Relaxed structures: Zr2TiC2

One point defect at a time was put into Zr2TiC2: C vacancy (next to 1 Ti and 5 Zr); Ti vacancy; Zr vacancy (5-fold site). The perfect cell has 30 atoms. Its lattice was held, and the atoms relaxed.

A neutral C vacancy (next to 1 Ti and 5 Zr) in Zr2TiC2 (C2/m), 30-atom cell, relaxed in r2SCAN:
29
Lattice="2.4794 0 -5.9491 5.2059 -7.0531 -0.0067 -5.2059 -7.0531 0.0067" pbc="T T T"
Zr 4.015 -11.669 -5.412
C 4.048 -9.408 -5.411
Zr 4.012 -7.053 -5.423
C 4.048 -4.698 -5.411
Zr 4.015 -2.437 -5.412
Zr 2.01 -9.394 -4.451
Zr -3.202 -7.053 -4.47
Zr 2.01 -4.713 -4.451
C 1.89 -11.762 -4.378
C 1.834 -7.053 -4.373
C 1.89 -2.344 -4.378
Ti -0.087 -11.787 -3.547
Ti -0.084 -7.053 -3.493
Ti -0.087 -2.319 -3.547
Ti 2.583 -11.779 -2.399
Ti 2.573 -7.053 -2.394
Ti 2.583 -2.327 -2.399
C 0.621 -11.762 -1.564
C 0.582 -7.053 -1.575
Zr 5.61 -7.053 -1.572
C 0.621 -2.344 -1.564
Zr 0.46 -9.419 -1.496
Zr 0.46 -4.687 -1.496
C 3.632 -7.053 -0.565
C -1.578 -9.384 -0.53
Zr 3.682 -9.4 -0.531
Zr -1.472 -7.053 -0.546
C -1.578 -4.723 -0.53
Zr 3.682 -4.706 -0.531

A neutral C vacancy (next to 1 Ti and 5 Zr) in Zr2TiC2 (C2/m), 30-atom cell, relaxed in PBEsol:
29
Lattice="2.4414 0 -5.9064 5.1542 -6.9844 0.005 -5.1542 -6.9844 -0.005" pbc="T T T"
Zr 3.963 -11.559 -5.372
C 3.991 -9.316 -5.368
Zr 3.96 -6.984 -5.385
C 3.991 -4.653 -5.368
Zr 3.963 -2.41 -5.372
Zr -3.195 -6.984 -4.45
Zr 1.968 -9.303 -4.419
Zr 1.968 -4.665 -4.419
C 1.859 -11.648 -4.348
C 1.804 -6.984 -4.344
C 1.859 -2.321 -4.348
Ti -0.104 -11.674 -3.521
Ti -0.105 -6.984 -3.474
Ti -0.104 -2.294 -3.521
Ti 2.561 -11.659 -2.38
Ti 2.551 -6.984 -2.377
Ti 2.561 -2.31 -2.38
C 0.576 -6.984 -1.562
C 0.614 -11.649 -1.55
Zr 0.465 -9.324 -1.487
Zr 5.567 -6.984 -1.542
Zr 0.465 -4.645 -1.487
C 0.614 -2.32 -1.55
C 3.601 -6.984 -0.551
C -1.558 -9.294 -0.529
Zr 3.642 -9.311 -0.518
Zr -1.465 -6.984 -0.543
C -1.558 -4.675 -0.529
Zr 3.642 -4.658 -0.518

A neutral Ti vacancy in Zr2TiC2 (C2/m), 30-atom cell, relaxed in r2SCAN:
29
Lattice="2.4794 0 -5.9491 5.2059 -7.0531 -0.0067 -5.2059 -7.0531 0.0067" pbc="T T T"
C -1.25 -7.053 -5.503
Zr -1.188 -9.396 -5.426
C 4.046 -9.412 -5.411
Zr 4.065 -7.053 -5.413
Zr -1.188 -4.71 -5.426
C 4.046 -4.694 -5.411
Zr -3.154 -7.053 -4.488
C 1.887 -11.786 -4.368
Zr 2.041 -9.392 -4.435
C 2.024 -7.053 -4.389
Zr 2.041 -4.714 -4.435
C 1.887 -2.32 -4.368
Ti -0.071 -11.683 -3.579
Ti -0.071 -2.423 -3.579
Ti 2.534 -11.695 -2.375
Ti 2.44 -7.053 -2.406
Ti 2.534 -2.412 -2.375
C 0.605 -11.741 -1.577
C 0.605 -2.365 -1.577
Zr 0.443 -9.363 -1.497
C 0.619 -7.053 -1.477
Zr 5.655 -7.053 -1.548
Zr 0.443 -4.744 -1.497
C 3.659 -7.053 -0.579
C -1.568 -9.367 -0.532
Zr 3.67 -9.416 -0.541
C -1.568 -4.739 -0.532
Zr 3.67 -4.69 -0.541
Zr -1.551 -7.053 -0.404

A neutral Ti vacancy in Zr2TiC2 (C2/m), 30-atom cell, relaxed in PBEsol:
29
Lattice="2.4414 0 -5.9064 5.1542 -6.9844 0.005 -5.1542 -6.9844 -0.005" pbc="T T T"
C -1.24 -6.984 -5.461
Zr -1.188 -9.304 -5.397
C 3.986 -9.318 -5.369
Zr 4.01 -6.984 -5.374
Zr -1.188 -4.665 -5.397
C 3.986 -4.651 -5.369
Zr -3.145 -6.984 -4.465
Zr 1.994 -9.301 -4.404
C 1.978 -6.984 -4.359
Zr 1.994 -4.668 -4.404
C 1.854 -11.666 -4.338
C 1.854 -2.303 -4.338
Ti -0.093 -11.597 -3.55
Ti -0.093 -2.372 -3.55
Ti 2.524 -11.587 -2.361
Ti 2.434 -6.984 -2.387
Ti 2.524 -2.382 -2.361
C 0.597 -11.626 -1.564
C 0.597 -2.343 -1.564
Zr 0.447 -9.275 -1.485
C 0.607 -6.984 -1.481
Zr 5.606 -6.984 -1.522
Zr 0.447 -4.694 -1.485
C 3.622 -6.984 -0.562
C -1.551 -9.281 -0.53
Zr 3.632 -9.323 -0.524
C -1.551 -4.687 -0.53
Zr 3.632 -4.646 -0.524
Zr -1.534 -6.984 -0.417

A neutral Zr vacancy (5-fold site) in Zr2TiC2 (C2/m), 30-atom cell, relaxed in r2SCAN:
29
Lattice="2.4794 0 -5.9491 5.2059 -7.0531 -0.0067 -5.2059 -7.0531 0.0067" pbc="T T T"
Zr 4 -7.053 -5.505
Zr -1.19 -9.41 -5.411
C 4.003 -9.374 -5.419
Zr -1.19 -4.697 -5.411
C 4.003 -4.732 -5.419
C -1.302 -7.053 -5.284
Zr 1.989 -9.388 -4.5
Zr 1.989 -4.718 -4.5
C 1.838 -11.743 -4.361
Zr -3.241 -7.053 -4.43
C 1.838 -2.363 -4.361
C 1.973 -7.053 -4.301
Ti 0.048 -7.053 -3.677
Ti -0.11 -11.757 -3.537
Ti -0.11 -2.349 -3.537
Ti 2.561 -11.696 -2.361
Ti 2.689 -7.053 -2.422
Ti 2.561 -2.41 -2.361
C 0.777 -7.053 -1.704
C 0.632 -11.762 -1.558
C 0.632 -2.344 -1.558
Zr 0.384 -9.356 -1.506
Zr 0.384 -4.75 -1.506
Zr 5.744 -7.053 -1.415
C -1.585 -9.496 -0.556
C -1.585 -4.611 -0.556
Zr 3.66 -9.388 -0.517
C 3.682 -7.053 -0.531
Zr 3.66 -4.718 -0.517

A neutral Zr vacancy (5-fold site) in Zr2TiC2 (C2/m), 30-atom cell, relaxed in PBEsol:
29
Lattice="2.4414 0 -5.9064 5.1542 -6.9844 0.005 -5.1542 -6.9844 -0.005" pbc="T T T"
Zr 3.951 -6.984 -5.459
Zr -1.191 -9.318 -5.382
C 3.951 -9.287 -5.376
Zr -1.191 -4.651 -5.382
C 3.951 -4.681 -5.376
C -1.294 -6.984 -5.263
Zr 1.947 -9.294 -4.462
Zr 1.947 -4.675 -4.462
Zr -3.23 -6.984 -4.413
C 1.811 -11.632 -4.332
C 1.931 -6.984 -4.274
C 1.811 -2.337 -4.332
Ti 0.015 -6.984 -3.638
Ti -0.128 -11.641 -3.515
Ti -0.128 -2.328 -3.515
Ti 2.665 -6.984 -2.402
Ti 2.544 -11.589 -2.347
Ti 2.544 -2.379 -2.347
C 0.76 -6.984 -1.683
C 0.622 -11.644 -1.548
Zr 0.394 -9.269 -1.493
Zr 0.394 -4.7 -1.493
C 0.622 -2.325 -1.548
Zr 5.693 -6.984 -1.397
C -1.567 -9.388 -0.554
C -1.567 -4.58 -0.554
Zr 3.622 -9.298 -0.504
C 3.645 -6.984 -0.522
Zr 3.622 -4.671 -0.504
